Relaxed structures: CoPd5

Biaxial strain was applied to CoPd5 in the (0001) plane. Positive strain is tensile. The atoms and the rest of the lattice relaxed, so that the only stress is the imposed one.

CoPd5 (R32), -1% biaxial strain in the (0001) plane, spin-polarized, relaxed in PBEsol (Quantum ESPRESSO):
{"group": "R32", "cell": {"a": 4.646, "c": 13.456}, "sites": [["Co", "3a", 0, 0, 0], ["Pd", "6c", 0, 0, 0.3342], ["Pd", "9e", 0, 0.3363, 0.5]]}

CoPd5 (R32), -1% biaxial strain in the (0001) plane, spin-polarized, relaxed in r2SCAN (VASP):
{"group": "R32", "cell": {"a": 4.697, "c": 13.602}, "sites": [["Co", "3a", 0, 0, 0], ["Pd", "6c", 0, 0, 0.3337], ["Pd", "9e", 0, 0.3363, 0.5]]}

CoPd5 (R32), -2% biaxial strain in the (0001) plane, spin-polarized, relaxed in PBEsol (Quantum ESPRESSO):
{"group": "R32", "cell": {"a": 4.599, "c": 13.568}, "sites": [["Co", "3a", 0, 0, 0], ["Pd", "6c", 0, 0, 0.3341], ["Pd", "9e", 0, 0.3358, 0.5]]}

CoPd5 (R32), -3% biaxial strain in the (0001) plane, spin-polarized, relaxed in PBEsol (Quantum ESPRESSO):
{"group": "R32", "cell": {"a": 4.552, "c": 13.684}, "sites": [["Co", "3a", 0, 0, 0], ["Pd", "6c", 0, 0, 0.3339], ["Pd", "9e", 0, 0.3354, 0.5]]}

CoPd5 (R32), -3% biaxial strain in the (0001) plane, spin-polarized, relaxed in r2SCAN (VASP):
{"group": "R32", "cell": {"a": 4.602, "c": 13.835}, "sites": [["Co", "3a", 0, 0, 0], ["Pd", "6c", 0, 0, 0.334], ["Pd", "9e", 0, 0.3357, 0.5]]}

CoPd5 (R32), -3% biaxial strain in the (0001) plane, other dimensions held, spin-polarized, relaxed in PBEsol (Quantum ESPRESSO):
{"group": "R32", "cell": {"a": 4.552, "c": 13.34}, "sites": [["Co", "3a", 0, 0, 0], ["Pd", "6c", 0, 0, 0.3341], ["Pd", "9e", 0, 0.336, 0.5]]}

CoPd5 (R32), -3% biaxial strain in the (0001) plane, other dimensions held, spin-polarized, relaxed in r2SCAN (VASP):
{"group": "R32", "cell": {"a": 4.602, "c": 13.488}, "sites": [["Co", "3a", 0, 0, 0], ["Pd", "6c", 0, 0, 0.3341], ["Pd", "9e", 0, 0.3364, 0.5]]}
